Relaxed structures: La5Bi3

The amount of Sn in La5Bi3 was varied, by putting it in place of one Bi atom in cells of 32 and 16 atoms. In each cell the atoms and the lattice relaxed.

Sn substituting for Bi in La5Bi3 (P63/mcm), 8.33% Sn, relaxed in PBEsol (VASP):
{"group": "Amm2", "cell": {"a": 13.21, "b": 16.609, "c": 9.614}, "sites": [["Bi", "2b", 0.5, 0, 0.385], ["Bi", "4c", 0.25, 0, 0.6156], ["Bi", "4d", 0, 0.1922, 0.8078], ["Bi", "4e", 0.5, 0.1923, 0.8083], ["Bi", "8f", 0.2504, 0.1924, 0.1921], ["La", "2a", 0, 0, 0.7442], ["La", "2b", 0.5, 0, 0.7461], ["La", "4c", 0.2484, 0, 0.2536], ["La", "4d", 0, 0.1247, 0.1284], ["La", "4e", 0.5, 0.1266, 0.127], ["La", "8f", 0.1245, 0.1654, 0.4987], ["La", "8f", 0.2504, 0.1265, 0.8734], ["La", "8f", 0.3749, 0.1667, 0.5005], ["Sn", "2a", 0, 0, 0.3847]]}

Sn substituting for Bi in La5Bi3 (P63/mcm), 16.7% Sn, relaxed in PBEsol (VASP):
16
Lattice="0 0 6.6206 9.5754 0.0203 0 4.8053 8.3231 0" pbc="T T T"
La 1.217 2.109 1.655
Bi 7.733 3.216 1.655
Bi 2.956 5.119 1.655
La 6.008 6.226 1.655
Bi 8.494 8.326 1.655
La 11.963 8.336 1.655
La 4.772 2.784 3.315
La 9.6 5.545 3.315
La 2.402 0.04 4.965
Bi 5.892 0.018 4.965
La 8.408 2.121 4.965
Sn 1.855 3.213 4.965
Bi 6.645 5.132 4.965
La 3.576 6.194 4.965
La 4.772 2.784 6.616
La 9.6 5.545 6.616
